Relaxed structures: PtAg3

Films of PtAg3 with (11-20) faces were cut to different thicknesses. Each has the bulk's composition, and bare surfaces. Indices refer to the conventional cell of the ordered crystal (R-3m). On the cubic axes of the simpler crystal in which Ag and Pt aren't told apart, (11-20) is of the type {110}. The in-plane lattice was held at the bulk's, and all atoms relaxed.

PtAg3 (R-3m), relaxed in PBEsol:
{"group": "R-3m", "cell": {"a": 2.806, "c": 28.233}, "sites": [["Ag", "3b", 0, 0, 0.5], ["Ag", "6c", 0, 0, 0.2507], ["Pt", "3a", 0, 0, 0]]}

The (11-20) surface of PtAg3 (R-3m), 4.2 Å film, relaxed in r2SCAN:
12
Lattice="9.6689 0.0059 0 -0.8317 4.8321 0 0 0 15.8057" pbc="T T F"
Ag 4.834 0.003 6.491
Ag 2.141 1.268 6.484
Ag 6.696 3.57 6.484
Pt -0.416 2.416 6.635
Pt 0 0 7.903
Ag 7.057 1.125 7.903
Ag 4.419 2.419 7.903
Ag 1.78 3.713 7.903
Pt -0.416 2.416 9.17
Ag 4.834 0.003 9.314
Ag 2.141 1.268 9.322
Ag 6.696 3.57 9.322

The (11-20) surface of PtAg3 (R-3m), 4.2 Å film, relaxed in PBEsol:
12
Lattice="9.5492 0 0 -0.8244 4.7892 0 0 0 15.8057" pbc="T T F"
Ag 4.775 0 6.509
Ag 2.119 1.254 6.5
Ag 6.606 3.535 6.5
Pt -0.412 2.395 6.632
Pt 0 0 7.903
Ag 6.972 1.116 7.903
Ag 4.362 2.395 7.903
Ag 1.753 3.673 7.903
Pt -0.412 2.395 9.174
Ag 4.775 0 9.297
Ag 2.119 1.254 9.306
Ag 6.606 3.535 9.306

The (11-20) surface of PtAg3 (R-3m), 5.6 Å film, relaxed in r2SCAN:
16
Lattice="9.6689 0.0059 0 -0.8317 4.8321 0 0 0 17.2086" pbc="T T F"
Ag 4.834 0.003 6.53
Ag 2.118 1.238 6.496
Ag 6.719 3.6 6.496
Pt -0.416 2.416 6.686
Ag 7.054 1.153 7.824
Ag 4.419 2.419 7.805
Ag 1.784 3.685 7.824
Pt 0 0 7.87
Pt -0.416 2.416 9.338
Ag 4.834 0.003 9.404
Ag 2.199 1.269 9.384
Ag 6.638 3.569 9.384
Pt 0 0 10.523
Ag 7.135 1.184 10.713
Ag 4.419 2.419 10.678
Ag 1.703 3.654 10.713

The (11-20) surface of PtAg3 (R-3m), 5.6 Å film, relaxed in PBEsol:
16
Lattice="9.5492 0 0 -0.8244 4.7892 0 0 0 17.2086" pbc="T T F"
Ag 2.102 1.225 6.522
Ag 6.623 3.564 6.522
Ag 4.775 0 6.55
Pt -0.412 2.395 6.69
Ag 6.964 1.142 7.838
Ag 4.362 2.395 7.823
Ag 1.761 3.647 7.838
Pt 0 0 7.879
Pt -0.412 2.395 9.329
Ag 4.775 0 9.385
Ag 2.173 1.252 9.37
Ag 6.551 3.537 9.37
Pt 0 0 10.518
Ag 7.035 1.169 10.687
Ag 4.362 2.395 10.658
Ag 1.69 3.62 10.687

The (11-20) surface of PtAg3 (R-3m), 7.0 Å film, relaxed in r2SCAN:
20
Lattice="9.6689 0.0059 0 -0.8317 4.8321 0 0 0 18.6115" pbc="T T F"
Ag 4.834 0.003 6.436
Ag 2.116 1.235 6.463
Ag 6.721 3.603 6.463
Pt -0.416 2.416 6.741
Ag 7.032 1.138 7.809
Ag 4.419 2.419 7.774
Ag 1.805 3.7 7.809
Pt 0 0 7.924
Ag 4.834 0.003 9.306
Ag 2.214 1.282 9.306
Pt -0.416 2.416 9.306
Ag 6.623 3.556 9.306
Pt 0 0 10.688
Ag 7.032 1.138 10.803
Ag 4.419 2.419 10.838
Ag 1.805 3.7 10.803
Pt -0.416 2.416 11.87
Ag 2.116 1.235 12.149
Ag 6.721 3.603 12.149
Ag 4.834 0.003 12.175

The (11-20) surface of PtAg3 (R-3m), 7.0 Å film, relaxed in PBEsol:
20
Lattice="9.5492 0 0 -0.8244 4.7892 0 0 0 18.6115" pbc="T T F"
Ag 4.775 0 6.474
Ag 2.098 1.223 6.494
Ag 6.627 3.566 6.494
Pt -0.412 2.395 6.742
Ag 6.947 1.129 7.832
Ag 4.362 2.395 7.8
Ag 1.778 3.66 7.832
Pt 0 0 7.93
Ag 4.775 0 9.306
Ag 2.184 1.263 9.306
Pt -0.412 2.395 9.306
Ag 6.541 3.527 9.306
Pt 0 0 10.681
Ag 6.947 1.129 10.78
Ag 4.362 2.395 10.811
Ag 1.778 3.66 10.78
Pt -0.412 2.395 11.869
Ag 4.775 0 12.137
Ag 2.098 1.223 12.118
Ag 6.627 3.566 12.118

The (11-20) surface of PtAg3 (R-3m), 8.4 Å film, relaxed in r2SCAN:
24
Lattice="9.6689 0.0059 0 -0.8317 4.8321 0 0 0 20.0143" pbc="T T F"
Ag 4.834 0.003 6.444
Ag 2.102 1.232 6.455
Ag 6.735 3.606 6.455
Pt -0.416 2.416 6.764
Ag 7.035 1.143 7.788
Ag 4.419 2.419 7.751
Ag 1.802 3.695 7.788
Pt 0 0 7.956
Ag 4.834 0.003 9.287
Ag 2.212 1.274 9.296
Ag 6.626 3.564 9.296
Pt -0.416 2.416 9.354
Pt 0 0 10.66
Ag 7.042 1.148 10.718
Ag 4.419 2.419 10.727
Ag 1.796 3.69 10.718
Pt -0.416 2.416 12.058
Ag 2.218 1.279 12.226
Ag 6.619 3.559 12.226
Ag 4.834 0.003 12.263
Pt 0 0 13.251
Ag 7.151 1.19 13.56
Ag 4.419 2.419 13.57
Ag 1.686 3.648 13.56

The (11-20) surface of PtAg3 (R-3m), 8.4 Å film, relaxed in PBEsol:
24
Lattice="9.5492 0 0 -0.8244 4.7892 0 0 0 20.0143" pbc="T T F"
Ag 4.775 0 6.491
Ag 2.087 1.219 6.494
Ag 6.637 3.57 6.494
Pt -0.412 2.395 6.77
Ag 6.95 1.135 7.824
Ag 4.362 2.395 7.796
Ag 1.775 3.654 7.824
Pt 0 0 7.958
Ag 4.775 0 9.299
Ag 2.182 1.253 9.304
Ag 6.543 3.537 9.304
Pt -0.412 2.395 9.358
Pt 0 0 10.656
Ag 6.955 1.142 10.71
Ag 4.362 2.395 10.715
Ag 1.77 3.647 10.71
Pt -0.412 2.395 12.056
Ag 4.775 0 12.219
Ag 2.187 1.26 12.191
Ag 6.537 3.53 12.191
Pt 0 0 13.244
Ag 7.05 1.175 13.52
Ag 4.362 2.395 13.523
Ag 1.675 3.614 13.52
